Crystal record: InAlAsBi (P3m1)

This crystal was built from InAlAsSb (P3m1; itself made from AlAs by substitution) by replacing Sb by Bi.

How was it computed?
Structure relaxed by PBE in the program Quantum ESPRESSO. Relaxed separately: the machine-learned potential PET-MAD-S 1.6.

Computing times, on virtual CPUs of a shared server
Method | k-points | One run
PBE (Quantum ESPRESSO) | 8×8×4 | 8.4 min on 1 CPU
SCAN (VASP) | 8×8×4 | not given
HSE06 (VASP) | 4×4×2 | not given
PET-MAD-S 1.6 | n/a | 1 s on 1 CPU
One run is the wall time to compute the 4-atom cell from scratch, at fixed geometry with those k-points, plus any analysis of its bands, orbitals and charges, which differs between methods.

What does the calculation predict?
Formation energy (eV/atom): PBE gives −0.104, PET-MAD-S 1.6 gives −0.205
Volume per atom (Å³): PBE gives 31.33, PET-MAD-S 1.6 gives 30.28
Bulk modulus (GPa): PET-MAD-S 1.6 gives 50
Highest TO phonon at Γ (cm⁻¹): PET-MAD-S 1.6 gives 342

It has no band gap in PBE.

What is known of its stability?
At 0 K, local-orbital optB88-vdW in the program CP2K finds no imaginary vibration at the zone centre.

Where are the atoms?
The crystal is trigonal, P3m1 (No. 156), with a = 4.452 Å, c = 7.301 Å. Its sites are Al 1c (2/3, 1/3, 0.521); As 1c (2/3, 1/3, 0.862); In 1b (1/3, 2/3, 0.982); Bi 1b (1/3, 2/3, 0.386).